Relaxed structures: Pb4SnS5

The amount of Bi in Pb4SnS5 was varied, by putting it in place of one Pb atom (site 2 of 2) in cells of 20 and 10 atoms. In each cell the atoms and the lattice relaxed.

Bi substituting for Pb (site 2 of 2) in Pb4SnS5 (I4/mmm), 12.5% Bi, relaxed in PBEsol (VASP):
20
Lattice="-4.1616 4.1616 0 -4.1612 -4.1612 0 -2.0806 -2.0806 14.6072" pbc="T T T"
S -6.242 -2.08 0.02
S -2.081 -2.081 0.005
Sn -4.161 0 0.033
Sn 0 0 0.001
S -4.161 0 2.79
S -4.161 -4.161 2.87
Pb -6.242 -2.08 2.896
Pb -2.081 -2.081 2.903
Pb -4.161 -4.161 5.826
Pb -4.161 0 5.844
S -6.242 -2.08 5.903
S -2.081 -2.081 5.855
S -4.161 0 8.745
S -4.161 -4.161 8.762
Bi -6.242 -2.08 8.787
Pb -2.081 -2.081 8.782
S -6.242 -2.08 11.632
Pb -4.161 -4.161 11.718
Pb -4.161 0 11.72
S -2.081 -2.081 11.763

Bi substituting for Pb (site 2 of 2) in Pb4SnS5 (I4/mmm), 25% Bi, relaxed in PBEsol (VASP):
10
Lattice="0 -4.1635 0 -4.1635 0 0 2.0818 -2.0818 -14.5672" pbc="T T T"
S 0 -4.164 -14.538
Sn -2.082 -2.082 -14.532
S -2.082 -2.082 -11.776
Pb 0 -4.164 -11.668
S 0 -4.164 -8.671
Pb -2.082 -2.082 -8.723
Bi 0 -4.164 -5.798
S -2.082 -2.082 -5.838
S 0 -4.164 -2.966
Pb -2.082 -2.082 -2.893
